Relaxed structures from a DFT study of Cl on O's site in CeO2 (Fm-3m)

They can include metastable forms and reference structures, such as a clean host or a free molecule. Learned potentials proposed many of the starting structures, and made any amorphous part.

A periodic cell (Ce20ClO39, charge +1), relaxed in r2SCAN:
60
Lattice="-2.7188 5.4377 8.1565 8.1565 5.4377 2.7188 -8.1565 5.4377 -2.7188" pbc="T T T"
Cl -6.796 6.802 -1.363
O -4.04 4.045 -1.309
Ce -2.676 2.663 0.002
Ce 0.011 5.438 0.011
Ce -2.761 8.101 -0.01
Ce -5.295 5.28 0.127
O -4.117 9.476 1.336
O -1.398 9.484 1.303
O -4.02 4.015 1.398
O -1.36 4.093 1.411
O 1.357 4.124 1.356
O -4.077 6.741 1.381
O -6.806 6.821 1.392
O -1.361 6.794 1.359
O 1.36 6.8 1.357
O 1.357 9.479 1.355
Ce 2.706 5.435 2.702
Ce -5.46 8.172 2.725
Ce 0.013 8.161 2.703
Ce -2.728 10.866 2.692
Ce -2.714 5.477 2.752
Ce -0.135 2.884 2.858
O -1.34 9.561 4.035
O -1.402 4.148 4.136
O 1.306 4.114 4.115
O -4.078 6.818 4.075
O -1.352 6.841 4.07
O 1.363 6.804 4.076
O 4.073 6.76 4.067
O 6.76 6.776 4.066
O -9.572 9.508 4.078
O -4.079 9.519 4.075
O 1.414 9.505 4.073
O -6.817 9.561 4.114
O -4.078 12.218 4.075
O -1.384 12.296 4.077
Ce 2.755 8.12 5.43
Ce -2.697 8.172 5.425
Ce 0.005 10.937 5.391
Ce -2.755 13.561 5.439
Ce -0.007 5.499 5.478
Ce -5.429 10.866 5.458
O 1.402 9.586 6.732
O -4.079 6.742 6.77
O -1.348 6.828 6.753
O 1.383 6.859 6.793
O -4.04 9.476 6.813
O 4.078 9.518 6.794
O -1.307 9.555 6.755
O -6.757 12.213 6.804
O -4.072 12.197 6.801
O -1.363 12.245 6.793
O 1.351 12.278 6.799
Ce 0.131 8.321 8.009
Ce 2.716 10.916 8.118
Ce -0.014 13.601 8.167
O 1.358 9.53 9.457
O 4.019 9.454 9.472
O 1.361 12.229 9.508
Ce 5.294 10.719 10.741

A periodic cell (Ce39ClO77, charge +1), relaxed in r2SCAN:
117
Lattice="-8.1565 5.4377 8.1565 -8.1565 -8.1565 5.4377 8.1565 5.4377 8.1565" pbc="T T T"
O -1.385 -1.379 1.299
Ce -2.721 0.025 2.704
O -4.011 -4.009 4.015
O -1.316 -1.313 4.046
O -4.051 -1.324 4.062
O -4.086 1.378 4.09
O -1.389 1.426 4.107
O 1.355 1.363 4.126
Ce -5.283 -5.284 5.287
Ce -2.672 -2.667 5.421
Ce -5.429 0.004 5.435
Ce 0.017 0.025 5.441
Ce 2.694 2.706 5.435
Ce -2.767 2.736 5.491
O -4.052 -4.05 6.731
Cl -6.797 -6.797 6.797
O -6.796 -4.03 6.796
O -6.789 -1.345 6.793
O -4.066 -1.344 6.785
O -1.35 -1.341 6.778
O -6.795 1.359 6.794
O -4.088 1.379 6.816
O -1.371 1.371 6.812
O 1.351 1.363 6.811
O -6.861 4.056 6.779
O -4.122 4.111 6.843
O -1.388 4.096 6.834
O 1.337 4.084 6.8
O 4.041 4.064 6.766
Ce -5.456 -2.714 8.132
Ce -8.141 0 8.157
Ce -2.719 0 8.156
Ce -5.455 2.715 8.182
Ce -0.009 2.721 8.16
Ce -2.717 5.452 8.182
Ce -8.312 -5.287 8.311
O -6.862 -4.054 9.536
O -4.121 -4.111 9.468
O -6.795 -1.357 9.519
O -4.088 -1.379 9.499
O -1.371 -1.372 9.499
O -9.514 -1.335 9.52
O -6.788 1.347 9.521
O -4.065 1.342 9.528
O -1.349 1.341 9.535
O -9.507 1.364 9.503
O 1.359 1.363 9.514
O -6.796 4.031 9.517
O -1.352 4.066 9.535
O 1.358 4.083 9.509
O 4.07 4.086 9.493
O -9.583 -4.015 9.586
O -4.052 4.047 9.583
Ce -2.766 -2.736 10.823
Ce -10.832 0.017 10.842
Ce 2.723 2.762 10.835
Ce -8.161 -2.679 10.918
Ce -5.428 -0.004 10.878
Ce 0.018 -0.025 10.871
Ce -8.133 2.722 10.862
Ce -2.671 2.666 10.894
Ce 0.005 5.427 10.873
Ce -5.281 5.283 11.025
O -6.796 -1.351 12.24
O -4.084 -1.379 12.224
O -1.386 -1.427 12.205
O -12.21 -1.298 12.218
O -9.507 -1.337 12.242
O -9.481 1.39 12.221
O -6.774 1.357 12.24
O 1.423 1.379 12.212
O -1.323 4.047 12.25
O 1.383 4.082 12.23
O -1.353 6.776 12.227
O 1.359 6.79 12.231
O -4.052 1.323 12.253
O -1.316 1.312 12.267
O -4.011 4.008 12.297
O -6.733 4.06 12.258
O -4.056 6.736 12.254
Ce -5.444 -2.715 13.584
Ce -8.151 0.011 13.598
Ce -2.72 -0.025 13.609
Ce -5.434 2.677 13.634
Ce 0.023 2.716 13.607
Ce -2.676 5.421 13.627
Ce -0.004 8.117 13.552
O -9.509 1.371 14.935
O -4.086 6.784 14.948
O -1.427 9.452 14.884
O -12.187 -1.362 14.956
O -9.501 -1.359 14.954
O -6.797 -1.36 14.953
O -4.094 -1.359 14.954
O -1.406 -1.363 14.951
O -6.798 1.355 14.962
O -4.085 1.352 14.975
O -1.385 1.376 15.016
O -6.799 4.075 14.954
O -4.08 4.075 14.978
O -1.351 4.072 14.967
O -1.358 6.772 14.95
Ce -0.157 10.724 16.161
Ce -10.874 -0.014 16.288
Ce -5.444 -0.003 16.323
Ce -8.165 2.716 16.31
Ce -2.762 2.752 16.33
Ce -5.452 5.437 16.314
Ce -2.762 8.122 16.296
O -9.543 1.342 17.637
O -4.08 6.801 17.648
O -6.819 1.354 17.67
O -4.114 1.374 17.703
O -6.806 4.074 17.659
O -4.086 4.091 17.678
Ce -5.461 2.733 19.035
O -6.796 4.079 20.343

A periodic cell (Ce20ClO39, charge +1), relaxed in HSE06:
60
Lattice="-2.7188 5.4377 8.1565 8.1565 5.4377 2.7188 -8.1565 5.4377 -2.7188" pbc="T T T"
Cl -6.797 6.801 -1.362
O -4.04 4.043 -1.301
Ce -2.67 2.646 0.004
Ce 0.02 5.439 0.013
Ce -2.768 8.084 -0.01
Ce -5.28 5.26 0.137
O -4.124 9.465 1.329
O -1.398 9.481 1.295
O -4.015 4.007 1.395
O -1.353 4.088 1.426
O 1.359 4.141 1.356
O -4.081 6.727 1.383
O -6.814 6.832 1.421
O -1.363 6.788 1.35
O 1.359 6.801 1.357
O 4.082 6.788 1.361
O 1.359 9.461 1.356
Ce 2.699 5.438 2.699
Ce -5.468 8.178 2.729
Ce 0.017 8.162 2.696
Ce -2.732 10.859 2.686
Ce -2.715 5.484 2.755
Ce -0.138 2.902 2.873
O -1.333 9.573 4.029
O 1.298 4.119 4.114
O -1.398 4.155 4.137
O -4.079 6.821 4.075
O -1.36 6.848 4.057
O 1.354 6.811 4.079
O 4.061 6.752 4.075
O 6.732 6.767 4.057
O -9.586 9.512 4.081
O -4.079 9.518 4.075
O 1.429 9.511 4.068
O -6.824 9.573 4.12
O -4.078 12.216 4.074
O -1.387 12.312 4.073
Ce 2.759 8.116 5.43
Ce -2.689 8.179 5.421
Ce 0.007 10.954 5.385
Ce -2.76 13.554 5.439
Ce -0.007 5.517 5.484
Ce -5.424 10.859 5.463
O -1.342 6.834 6.727
O 1.398 9.593 6.73
O -4.076 6.726 6.767
O 1.386 6.874 6.797
O -4.033 9.465 6.82
O 4.078 9.519 6.794
O -1.299 9.558 6.756
O -6.731 12.204 6.812
O -4.061 12.189 6.794
O -1.354 12.249 6.789
O 1.359 12.286 6.811
Ce 0.138 8.341 7.994
Ce -2.877 16.135 8.015
Ce 2.713 10.921 8.113
Ce -0.017 13.599 8.172
O 1.352 9.525 9.443
O 4.014 9.445 9.474

A periodic cell (Ce20ClO39, net moment 1 μB), relaxed in HSE06:
60
Lattice="-2.7188 5.4377 8.1565 8.1565 5.4377 2.7188 -8.1565 5.4377 -2.7188" pbc="T T T"
O -4.017 4.043 -1.309
Cl -6.753 6.845 -1.318
Ce -2.668 2.647 -0.004
Ce 0.02 5.441 0.017
Ce -2.76 8.099 -0.017
Ce -5.279 5.246 0.128
O -1.365 6.78 1.346
O -4.155 9.465 1.329
O -4.018 4 1.384
O -1.364 4.099 1.415
O 1.339 4.15 1.363
O -4.085 6.727 1.372
O -6.818 6.827 1.437
O 1.352 6.8 1.36
O 4.064 6.788 1.367
O -1.454 9.441 1.37
O 1.413 9.444 1.405
Ce 2.688 5.436 2.697
Ce -2.721 5.491 2.745
Ce -5.468 8.173 2.724
Ce 0.009 8.167 2.698
Ce -2.729 10.857 2.688
Ce -0.163 2.9 2.867
O -1.368 6.852 4.044
O -9.503 9.466 4.028
O 1.281 4.115 4.119
O -1.412 4.165 4.114
O 4.047 6.746 4.074
O -4.08 6.82 4.054
O 1.346 6.811 4.081
O 6.708 6.822 4.113
O -4.059 9.518 4.072
O 1.433 9.513 4.086
O -6.785 9.576 4.117
O -1.321 9.578 4.063
O -4.072 12.222 4.071
O -1.382 12.313 4.097
Ce 2.765 8.114 5.429
Ce -2.69 8.18 5.426
Ce 0.01 10.958 5.395
Ce -2.757 13.565 5.449
Ce -0.005 5.506 5.484
Ce -5.411 10.869 5.464
O -4.118 6.79 6.718
O -1.294 6.876 6.709
O 1.404 9.589 6.734
O 1.406 6.87 6.79
O -4.024 9.484 6.817
O 4.077 9.528 6.773
O -1.293 9.568 6.767
O -6.71 12.203 6.797
O -4.046 12.182 6.794
O -1.35 12.239 6.805
O 1.361 12.289 6.82
Ce 0.14 8.335 7.987
Ce 2.718 10.917 8.123
Ce -0.013 13.603 8.166
O 3.97 9.4 9.428
O 1.324 9.533 9.449
Ce 5.301 10.722 10.753

A periodic cell (Ce20ClO39, charge +1), relaxed in DD-RSH-CAM:
60
Lattice="-2.7188 5.4377 8.1565 8.1565 5.4377 2.7188 -8.1565 5.4377 -2.7188" pbc="T T T"
Cl -6.796 6.801 -1.363
O -4.046 4.048 -1.302
Ce -2.667 2.639 0.006
Ce 0.023 5.438 0.016
Ce -2.772 8.078 -0.012
Ce -5.27 5.249 0.141
O -1.362 6.791 1.342
O -4.12 9.465 1.326
O -1.393 9.486 1.297
O -4.01 4.004 1.393
O -1.35 4.089 1.434
O 1.359 4.149 1.356
O -4.08 6.723 1.382
O -6.814 6.832 1.436
O 1.359 6.801 1.357
O 4.081 6.791 1.369
O 1.36 9.453 1.355
Ce 2.696 5.438 2.696
Ce -5.471 8.179 2.73
Ce 0.02 8.164 2.693
Ce -2.734 10.859 2.684
Ce -2.715 5.491 2.759
Ce -0.142 2.913 2.884
O -1.367 6.845 4.048
O -1.33 9.574 4.033
O 1.299 4.114 4.108
O -1.396 4.159 4.142
O -4.079 6.823 4.075
O 1.346 6.808 4.078
O 4.051 6.755 4.082
O 6.717 6.766 4.057
O -9.593 9.51 4.084
O -4.079 9.518 4.075
O 1.436 9.509 4.065
O -6.827 9.574 4.116
O -4.078 12.215 4.074
O -1.386 12.316 4.073
Ce 2.762 8.11 5.429
Ce -2.687 8.179 5.419
Ce 0.01 10.96 5.381
Ce -2.763 13.548 5.44
Ce -0.009 5.523 5.488
Ce -5.423 10.859 5.465
O -1.342 6.834 6.713
O 1.396 9.597 6.725
O -4.077 6.722 6.768
O 1.385 6.879 6.796
O -4.037 9.465 6.823
O 4.078 9.519 6.794
O -1.3 9.552 6.761
O -6.717 12.204 6.811
O -4.052 12.192 6.787
O -1.346 12.246 6.79
O 1.366 12.284 6.821
Ce 0.142 8.352 7.983
Ce -2.887 16.123 8.012
Ce 2.712 10.927 8.109
Ce -0.02 13.6 8.175
O 1.349 9.527 9.436
O 4.009 9.442 9.476

A periodic cell (Ce20ClO39, net moment 1 μB), relaxed in DD-RSH-CAM:
60
Lattice="-2.7188 5.4377 8.1565 8.1565 5.4377 2.7188 -8.1565 5.4377 -2.7188" pbc="T T T"
O -4.023 4.046 -1.309
Cl -6.751 6.846 -1.312
Ce -2.665 2.643 -0.008
Ce 0.021 5.442 0.02
Ce -2.763 8.094 -0.021
Ce -5.278 5.224 0.131
O -1.366 6.787 1.335
O -4.154 9.462 1.32
O -4.014 3.995 1.38
O -1.364 4.105 1.42
O 1.334 4.156 1.361
O -4.087 6.717 1.368
O 1.346 6.801 1.359
O 4.064 6.783 1.377
O -1.459 9.444 1.386
O 1.423 9.429 1.409
O -6.825 6.829 1.454
Ce 2.685 5.433 2.689
Ce -2.72 5.498 2.748
Ce -5.473 8.171 2.721
Ce 0.007 8.165 2.7
Ce -2.732 10.855 2.683
Ce -0.179 2.91 2.871
O -1.372 6.848 4.037
O -9.492 9.456 4.032
O 1.278 4.111 4.107
O -1.41 4.171 4.122
O 4.038 6.746 4.081
O -4.077 6.825 4.051
O 1.341 6.805 4.08
O 6.694 6.831 4.112
O -4.054 9.52 4.069
O 1.436 9.505 4.086
O -6.778 9.576 4.113
O -1.317 9.584 4.068
O -4.074 12.22 4.081
O -1.389 12.319 4.095
Ce 2.771 8.109 5.43
Ce -2.688 8.186 5.42
Ce 0.008 10.965 5.391
Ce 0.002 5.505 5.489
Ce -5.409 10.868 5.472
Ce -2.764 13.567 5.458
O -4.126 6.805 6.714
O -1.288 6.878 6.691
O 1.4 9.593 6.731
O 1.405 6.875 6.793
O -4.025 9.489 6.817
O 4.081 9.527 6.769
O -1.295 9.558 6.776
O -6.698 12.199 6.797
O -4.035 12.19 6.791
O -1.343 12.23 6.804
O 1.369 12.283 6.833
Ce 0.142 8.346 7.972
Ce -2.84 16.164 8.04
Ce 2.728 10.92 8.12
Ce -0.013 13.596 8.167
O 3.957 9.399 9.429
O 1.322 9.534 9.439
